Relaxed structures: Si5Se6

In Si5Se6, every Se atom was replaced by S or Te. Each began in the structure of Si5Se6, and the atoms and the lattice relaxed within its symmetry.

Si5Te6 (C2/m), relaxed in PBEsol (VASP):
{"group": "C2/m", "cell": {"a": 6.887, "b": 11.997, "c": 6.897, "beta": 109.93}, "sites": [["Si", "2a", 0, 0, 0], ["Si", "4g", 0, 0.3232, 0], ["Si", "4h", 0, 0.162, 0.5], ["Te", "4i", 0.2491, 0, 0.7549], ["Te", "8j", 0.247, 0.3334, 0.7463]]}

Si5Te6 (C2/m), held on the lattice of Si5Se6, relaxed in r2SCAN (VASP):
{"group": "C2/m", "cell": {"a": 6.509, "b": 11.367, "c": 6.563, "beta": 108.91}, "sites": [["Si", "2a", 0, 0, 0], ["Si", "4g", 0, 0.3231, 0], ["Si", "4h", 0, 0.1636, 0.5], ["Te", "4i", 0.2425, 0.5, 0.2487], ["Te", "8j", 0.2419, 0.337, 0.7416]]}

Si5Te6 (C2/m), held on the lattice of Si5Se6, relaxed in PBEsol (VASP):
{"group": "C2/m", "cell": {"a": 6.415, "b": 11.161, "c": 6.486, "beta": 109.37}, "sites": [["Si", "2a", 0, 0, 0], ["Si", "4g", 0, 0.3177, 0], ["Si", "4h", 0, 0.1612, 0.5], ["Te", "4i", 0.2363, 0.5, 0.2452], ["Te", "8j", 0.2346, 0.3409, 0.7353]]}
